Crystal record: Sc2Ag2Sn (P4/mbm)

Sc2Ag2Sn was derived from Sc2Ni2Sn (P4/mbm) by replacing Ni by Ag.

Structure relaxed by PBE in the program VASP. Relaxed separately: the machine-learned potential PET-OMat-S and r2SCAN (VASP).

Computing times, on virtual CPUs of a shared server
Method | k-points | Work | Runs | Total CPU time
PBE (VASP) | 4×4×9 | 6 cells of 10 atoms, relaxed | 27 | 2.1 h
r2SCAN (VASP) | 4×4×9 | 6 cells of 10 atoms, relaxed | 21 | 6.7 h
PET-OMat-S | n/a | 6 cells of 10 atoms, relaxed, some with phonons and elastic constants | 85 | 0.5 min
This crystal was computed as one of a series. A total includes any relaxation, mostly from another method's geometry, and further runs for band edges, spin states, other properties or references, whose cells and meshes can differ.

A machine-learned potential finds that this structure, once disturbed, distorts and gains at least 9 meV per atom. The density of states is a broadened average over interpolated bands, and can be 20% or more from the value at the Fermi level itself.

data_Sc2Ag2Sn
_symmetry_space_group_name_H-M 'P4/mbm'
_symmetry_Int_Tables_number 127
_cell_length_a 7.632
_cell_length_b 7.632
_cell_length_c 3.612
_cell_angle_alpha 90
_cell_angle_beta 90
_cell_angle_gamma 90
loop_
_atom_site_label
_atom_site_fract_x
_atom_site_fract_y
_atom_site_fract_z
Sc1 0.3322 0.1678 0.5
Ag1 0.1281 0.3719 0
Sn1 0 0 0

At 0 K, PET-OMat-S finds it unstable, with imaginary vibration in a supercell of 20 atoms (down to 50i cm⁻¹).

Property | PBE | PET-OMat-S | r2SCAN
Formation energy (eV/atom) | −0.361 | −0.363 | n/a
Volume per atom (Å³) | 21.04 | 21.00 | 20.64
Bulk modulus (GPa) | n/a | 78 | n/a
Density of states at E_F (states/eV per atom) | 0.53 | n/a | 0.43

It has no band gap in PBE, and the states at the Fermi level are mainly Sc d.